Relaxed structures: LaPb3

In LaPb3, a fraction x of the Pb atoms was replaced by Sn. Every composition used one cell of 4 atoms with 3 of these sites, and the atoms and the lattice relaxed.

LaSnPb2 (P4/mmm), relaxed in LDA (Quantum ESPRESSO):
{"group": "P4/mmm", "cell": {"a": 4.78, "c": 4.8}, "sites": [["La", "1a", 0, 0, 0], ["Pb", "2e", 0, 0.5, 0.5], ["Sn", "1c", 0.5, 0.5, 0]]}

LaSnPb2 (P4/mmm), relaxed in SCAN (GPAW):
{"group": "P4/mmm", "cell": {"a": 4.881, "c": 4.864}, "sites": [["La", "1a", 0, 0, 0], ["Pb", "2e", 0, 0.5, 0.5], ["Sn", "1c", 0.5, 0.5, 0]]}

LaSn2Pb (P4/mmm), relaxed in PBEsol (VASP):
{"group": "P4/mmm", "cell": {"a": 4.797, "c": 4.77}, "sites": [["La", "1a", 0, 0, 0], ["Pb", "1c", 0.5, 0.5, 0], ["Sn", "2e", 0, 0.5, 0.5]]}

LaSn2Pb (P4/mmm), relaxed in LDA (Quantum ESPRESSO):
{"group": "P4/mmm", "cell": {"a": 4.747, "c": 4.724}, "sites": [["La", "1a", 0, 0, 0], ["Pb", "1c", 0.5, 0.5, 0], ["Sn", "2e", 0, 0.5, 0.5]]}

LaSn3 (Pm-3m), relaxed in LDA (Quantum ESPRESSO):
{"group": "Pm-3m", "cell": {"a": 4.691}, "sites": [["La", "1a", 0, 0, 0], ["Sn", "3c", 0, 0.5, 0.5]]}

LaSn3 (Pm-3m), relaxed in SCAN (GPAW):
{"group": "Pm-3m", "cell": {"a": 4.784}, "sites": [["La", "1a", 0, 0, 0], ["Sn", "3c", 0, 0.5, 0.5]]}
